Relaxed structures: ScPt5P

One point defect at a time was put into ScPt5P: P vacancy; Sc vacancy. The perfect cell has 28 atoms. Its lattice was held, and the atoms relaxed.

A neutral P vacancy in ScPt5P (P4/mmm), 28-atom cell, relaxed in r2SCAN:
{"group": "I4/mmm", "cell": {"a": 7.929, "c": 13.838}, "sites": [["P", "2a", 0, 0, 0], ["P", "4c", 0, 0.5, 0], ["Pt", "4d", 0, 0.5, 0.25], ["Pt", "4e", 0, 0, 0.2529], ["Pt", "16n", 0, 0.2478, 0.3979], ["Pt", "16n", 0, 0.2496, 0.1038], ["Sc", "8f", 0.25, 0.25, 0.25]]}

A neutral P vacancy in ScPt5P (P4/mmm), 28-atom cell, relaxed in PBEsol:
{"group": "I4/mmm", "cell": {"a": 7.892, "c": 13.738}, "sites": [["P", "2a", 0, 0, 0], ["P", "4c", 0, 0.5, 0], ["Pt", "4d", 0, 0.5, 0.25], ["Pt", "4e", 0, 0, 0.2525], ["Pt", "16n", 0, 0.2472, 0.3979], ["Pt", "16n", 0, 0.2498, 0.104], ["Sc", "8f", 0.25, 0.25, 0.25]]}

A neutral Sc vacancy in ScPt5P (P4/mmm), 28-atom cell, relaxed in r2SCAN:
{"group": "I4/mmm", "cell": {"a": 7.929, "c": 13.838}, "sites": [["P", "8f", 0.25, 0.25, 0.25], ["Pt", "8h", 0.2455, 0.2455, 0], ["Pt", "16n", 0, 0.2471, 0.145], ["Pt", "16n", 0, 0.251, 0.3537], ["Sc", "2b", 0, 0, 0.5], ["Sc", "4c", 0, 0.5, 0]]}

A neutral Sc vacancy in ScPt5P (P4/mmm), 28-atom cell, relaxed in PBEsol:
{"group": "I4/mmm", "cell": {"a": 7.892, "c": 13.738}, "sites": [["P", "8f", 0.25, 0.25, 0.25], ["Pt", "8h", 0.2458, 0.2458, 0], ["Pt", "16n", 0, 0.247, 0.1448], ["Pt", "16n", 0, 0.2509, 0.354], ["Sc", "2b", 0, 0, 0.5], ["Sc", "4c", 0, 0.5, 0]]}
